Orthorhombic Ca3Zn4Sb4 from first principles

Ca3Zn4Sb4 was modelled from Ca3Zn4As4 (Immm; itself made from Li4Ba3As4 by substitution) by replacing As by Sb.

VASP relaxed the cell in PBEsol, with PBE PAW potentials (Ca_sv, Zn, Sb), a 450 eV cutoff, Gaussian smearing of 0.1 eV. A copy was also relaxed with the machine-learned potential PET-OMAD-S.

Computing times, on virtual CPUs of a shared server
Method | k-points | One run
PBEsol (VASP) | 8×8×8 | 3 min on 16 CPUs
PET-OMAD-S | n/a | under 1 s on 1 CPU
One run is the wall time to compute the 11-atom cell from scratch, at fixed geometry with those k-points, plus any analysis of its bands, orbitals and charges, which differs between methods.

A machine-learned potential finds that this structure, once disturbed, distorts and gains at least 21 meV per atom. The density of states is a broadened average over interpolated bands, and can be 20% or more from the value at the Fermi level itself.

data_Ca3Zn4Sb4
_symmetry_space_group_name_H-M 'Immm'
_symmetry_Int_Tables_number 71
_cell_length_a 4.172
_cell_length_b 8.807
_cell_length_c 14.187
_cell_angle_alpha 90
_cell_angle_beta 90
_cell_angle_gamma 90
loop_
_atom_site_label
_atom_site_fract_x
_atom_site_fract_y
_atom_site_fract_z
Ca1 0 0.5 0.1152
Ca2 0 0 0
Zn1 0 0.2875 0.3128
Sb1 0 0.2223 0.5
Sb2 0 0 0.2197

Formation energy (eV/atom): PBEsol gives −0.470, PET-OMAD-S gives −0.482
Volume per atom (Å³): PBEsol gives 23.69, PET-OMAD-S gives 23.74
Density of states within 0.4 eV of E_F (states/eV per atom): PBEsol gives 0.28

It has no band gap in PBEsol.

At 0 K, PET-OMAD-S finds a vibration that is very soft or unstable.